Relaxed structures: YSc4N5

In YSc4N5, every Y atom was replaced by Al, Ga or In. Each began in the structure of YSc4N5, and the atoms and the lattice relaxed within its symmetry.

YSc4N5 (R-3m), relaxed in PBE:
{"group": "R-3m", "cell": {"a": 3.249, "c": 39.78}, "sites": [["N", "3a", 0, 0, 0], ["N", "6c", 0, 0, 0.2034], ["N", "6c", 0, 0, 0.3983], ["Sc", "6c", 0, 0, 0.0974], ["Sc", "6c", 0, 0, 0.3008], ["Y", "3b", 0, 0, 0.5]]}

YSc4N5 (R-3m), relaxed in r2SCAN:
{"group": "R-3m", "cell": {"a": 3.239, "c": 39.677}, "sites": [["N", "3a", 0, 0, 0], ["N", "6c", 0, 0, 0.2034], ["N", "6c", 0, 0, 0.3983], ["Sc", "6c", 0, 0, 0.0974], ["Sc", "6c", 0, 0, 0.3009], ["Y", "3b", 0, 0, 0.5]]}

AlSc4N5 (R-3m), relaxed in PBE:
{"group": "R-3m", "cell": {"a": 3.138, "c": 38.267}, "sites": [["Al", "3b", 0, 0, 0.5], ["N", "3a", 0, 0, 0], ["N", "6c", 0, 0, 0.1963], ["N", "6c", 0, 0, 0.4019], ["Sc", "6c", 0, 0, 0.1029], ["Sc", "6c", 0, 0, 0.2991]]}

GaSc4N5 (R-3m), relaxed in PBE:
{"group": "R-3m", "cell": {"a": 3.17, "c": 38.353}, "sites": [["Ga", "3b", 0, 0, 0.5], ["N", "3a", 0, 0, 0], ["N", "6c", 0, 0, 0.1978], ["N", "6c", 0, 0, 0.4014], ["Sc", "6c", 0, 0, 0.1023], ["Sc", "6c", 0, 0, 0.2993]]}

InSc4N5 (R-3m), relaxed in PBE:
{"group": "R-3m", "cell": {"a": 3.226, "c": 39.227}, "sites": [["In", "3b", 0, 0, 0.5], ["N", "3a", 0, 0, 0], ["N", "6c", 0, 0, 0.2022], ["N", "6c", 0, 0, 0.3995], ["Sc", "6c", 0, 0, 0.0993], ["Sc", "6c", 0, 0, 0.3003]]}

InSc4N5 (R-3m), relaxed in r2SCAN:
{"group": "R-3m", "cell": {"a": 3.211, "c": 39.056}, "sites": [["In", "3b", 0, 0, 0.5], ["N", "3a", 0, 0, 0], ["N", "6c", 0, 0, 0.2018], ["N", "6c", 0, 0, 0.3996], ["Sc", "6c", 0, 0, 0.0995], ["Sc", "6c", 0, 0, 0.3002]]}
